Computed properties of Ca2Zn2SiGe (C2/m)

Ca2Zn2SiGe was derived from CaZnSi (P63mc) by replacing 50% of the Si by Ge in an ordered pattern.

r2SCAN: meta-GGA DFT, gave the structure
HSE06: hybrid DFT, relaxed for itself
PBEsol: plane-wave DFT, relaxed for itself

Computing times, on virtual CPUs of a shared Intel Xeon server
Method | k-points | One run
r2SCAN | 7×7×7 | 2.2 min on 2 CPUs
PBEsol | 7×7×7 | 5.3 min on 1 CPU
r2SCAN (second run) | 7×7×7 | 3.4 min on 1 CPU
HSE06 | 7×7×7 | 95 s on 16 CPUs
HSEsol | 7×7×7 | 1.9 min on 16 CPUs
One run is the wall time to compute the 12-atom cell from scratch, at fixed geometry with those k-points, plus any analysis of its bands, orbitals and charges, which differs between methods.

HSE06 tends to make a metal's bands too wide and its moments too large, so a GGA is often nearer to measurement. The density of states is a broadened average over interpolated bands, and can be 20% or more from the value at the Fermi level itself.

data_Ca2Zn2SiGe
_symmetry_space_group_name_H-M 'C2/m'
_symmetry_Int_Tables_number 12
_cell_length_a 18.106
_cell_length_b 4.223
_cell_length_c 7.319
_cell_angle_alpha 90
_cell_angle_beta 113.84
_cell_angle_gamma 90
loop_
_atom_site_label
_atom_site_fract_x
_atom_site_fract_y
_atom_site_fract_z
Ge1 0.1248 0 0.7909
Si1 0.6252 0 0.2923
Ca1 0.2507 0 0.2503
Ca2 0 0 0
Ca3 0 0.5 0.5
Zn1 0.125 0 0.4541
Zn2 0.375 0 0.0371

At 0 K, r2SCAN finds no imaginary vibration at the zone centre.

Formation energy (eV/atom): r2SCAN gives −0.574, HSE06 gives −0.510, PBEsol gives −0.516
Volume per atom (Å³): r2SCAN gives 21.32, HSE06 gives 21.69, PBEsol gives 20.66
Bulk modulus (GPa): PBEsol gives 57
Density of states within 0.4 eV of E_F (states/eV per atom): r2SCAN gives 0.23, HSE06 gives 0.17, PBEsol gives 0.26
Shear modulus (GPa): PBEsol gives 44
Debye temperature from elasticity (K): PBEsol gives 390

It has no band gap in r2SCAN, and the states at the Fermi level are mainly Ca d and Zn p. It has none in HSE06 or HSEsol either.